Relaxed structures: ScInGa2O6

In ScInGa2O6, one Ga atom in 6 was replaced by Zn or Ge. All runs used one cell of 30 atoms, in which the atoms and the lattice relaxed.

Zn substituting for Ga in ScInGa2O6 (P-3m1), 1 in 6, spin-polarized, relaxed in PBEsol (VASP):
{"group": "P31m", "cell": {"a": 5.759, "c": 11.84}, "sites": [["Ga", "2b", "1/3", "2/3", 0.745], ["Ga", "3c", 0, 0.6675, 0.2558], ["In", "3c", 0, 0.3344, 0.0002], ["O", "1a", 0, 0, 0.5789], ["O", "1a", 0, 0, 0.9127], ["O", "2b", "1/3", "2/3", 0.5782], ["O", "2b", "1/3", "2/3", 0.9123], ["O", "3c", 0, 0.3346, 0.2573], ["O", "3c", 0, 0.3442, 0.739], ["O", "3c", 0, 0.6678, 0.0901], ["O", "3c", 0, 0.669, 0.4191], ["Sc", "3c", 0, 0.3366, 0.5022], ["Zn", "1a", 0, 0, 0.7461]]}

Ge substituting for Ga in ScInGa2O6 (P-3m1), 1 in 6, relaxed in PBEsol (VASP):
{"group": "P31m", "cell": {"a": 5.767, "c": 11.872}, "sites": [["Ga", "2b", "1/3", "2/3", 0.7439], ["Ga", "3c", 0, 0.6674, 0.2551], ["Ge", "1a", 0, 0, 0.7426], ["In", "3c", 0, 0.3346, 0.0002], ["O", "1a", 0, 0, 0.5841], ["O", "1a", 0, 0, 0.9048], ["O", "2b", "1/3", "2/3", 0.5816], ["O", "2b", "1/3", "2/3", 0.9079], ["O", "3c", 0, 0.3217, 0.742], ["O", "3c", 0, 0.3343, 0.2623], ["O", "3c", 0, 0.6683, 0.4213], ["O", "3c", 0, 0.6687, 0.0898], ["Sc", "3c", 0, 0.3365, 0.4966]]}
